Ca2PtAl3 (R-3m)

The starting structure is a calculated one from the Alexandria database (agm005680641).

Method
Structure relaxed by r2SCAN in our DFT code. Relaxed separately: PBEsol (our DFT code), the machine-learned potential SevenNet-0 and the hybrid HSE06 (our DFT code).

Computing times, on virtual CPUs of a shared AMD EPYC server
Method | k-points | One run
r2SCAN (our DFT code) | 9×9×9 | 51 s on 1 CPU
r2SCAN (VASP) | 9×9×9 | not given
PBEsol (our DFT code) | 9×9×9 | 30 s on 1 CPU
LAK (VASP) | 9×9×9 | not given
OFR2 (VASP) | 9×9×9 | not given
HSE06 (our DFT code) | 9×9×9 | 41 s on 8 CPUs
HSE12s (our DFT code) | 9×9×9 | 39 s on 8 CPUs
SevenNet-0 | n/a | under 1 s on 1 CPU
One run is the wall time to compute the 6-atom cell from scratch, at fixed geometry with those k-points, plus any analysis of its bands, orbitals and charges, which differs between methods.

HSE06 tends to make a metal's bands too wide and its moments too large, so a GGA is often nearer to measurement. The density of states is a broadened average over interpolated bands, and can be 20% or more from the value at the Fermi level itself.

Properties
Formation energy (eV/atom): r2SCAN gives −0.684, PBEsol gives −0.633, SevenNet-0 gives −0.667, HSE06 gives −0.662
Bulk modulus (GPa): PBEsol gives 82, SevenNet-0 gives 81, HSE06 gives 79
Density of states within 0.4 eV of E_F (states/eV per atom): r2SCAN gives 0.42, PBEsol gives 0.47, HSE06 gives 0.36
Shear modulus (GPa): PBEsol gives 53, SevenNet-0 gives 22, HSE06 gives 55

Stability
At 0 K, PBEsol finds no imaginary vibration at the zone centre.

Structure
The crystal is trigonal (R-3m). Its primitive cell in extended XYZ format, in Å:
6
Lattice="2.7575 1.592 4.4869 -2.7575 1.592 4.4869 0 -3.1841 4.4869" pbc="T T T"
Al 0 -1.592 2.243
Al 1.379 0.796 2.243
Al -1.379 0.796 2.243
Ca 0 0 5.025
Ca 0 0 8.436
Pt 0 0 0